Relaxed structures: BaMoO3

In BaMoO3, one Mo atom in 8 was replaced by Sc or Cr. All runs used one cell of 40 atoms, in which the atoms and the lattice relaxed.

Sc substituting for Mo in BaMoO3 (Pm-3m), 1 in 8, relaxed in r2SCAN:
{"group": "Pm-3m", "cell": {"a": 8.095}, "sites": [["Ba", "8g", 0.249, 0.249, 0.249], ["Mo", "1b", 0.5, 0.5, 0.5], ["Mo", "3c", 0, 0.5, 0.5], ["Mo", "3d", 0, 0, 0.5], ["O", "6e", 0, 0, 0.2567], ["O", "6f", 0.2495, 0.5, 0.5], ["O", "12h", 0, 0.2482, 0.5], ["Sc", "1a", 0, 0, 0]]}

Sc substituting for Mo in BaMoO3 (Pm-3m), 1 in 8, relaxed in PBEsol:
{"group": "Pm-3m", "cell": {"a": 8.037}, "sites": [["Ba", "8g", 0.2488, 0.2488, 0.2488], ["Mo", "1b", 0.5, 0.5, 0.5], ["Mo", "3c", 0, 0.5, 0.5], ["Mo", "3d", 0, 0, 0.5], ["O", "6e", 0, 0, 0.2562], ["O", "6f", 0.2497, 0.5, 0.5], ["O", "12h", 0, 0.2485, 0.5], ["Sc", "1a", 0, 0, 0]]}

Cr substituting for Mo in BaMoO3 (Pm-3m), 1 in 8, spin-polarized, relaxed in r2SCAN (doubtful: the cells may be in different spin or electronic states, so their differences needn't come from the stated change):
{"group": "Pm-3m", "cell": {"a": 8.076}, "sites": [["Ba", "8g", 0.2461, 0.2461, 0.2461], ["Cr", "1a", 0, 0, 0], ["Mo", "1b", 0.5, 0.5, 0.5], ["Mo", "3c", 0, 0.5, 0.5], ["Mo", "3d", 0, 0, 0.5], ["O", "6e", 0, 0, 0.2507], ["O", "6f", 0.2492, 0.5, 0.5], ["O", "12h", 0, 0.2489, 0.5]]}

Cr substituting for Mo in BaMoO3 (Pm-3m), 1 in 8, spin-polarized, relaxed in PBEsol (doubtful):
{"group": "Pm-3m", "cell": {"a": 7.994}, "sites": [["Ba", "8g", 0.2467, 0.2467, 0.2467], ["Cr", "1a", 0, 0, 0], ["Mo", "1b", 0.5, 0.5, 0.5], ["Mo", "3c", 0, 0.5, 0.5], ["Mo", "3d", 0, 0, 0.5], ["O", "6e", 0, 0, 0.2491], ["O", "6f", 0.2497, 0.5, 0.5], ["O", "12h", 0, 0.2483, 0.5]]}
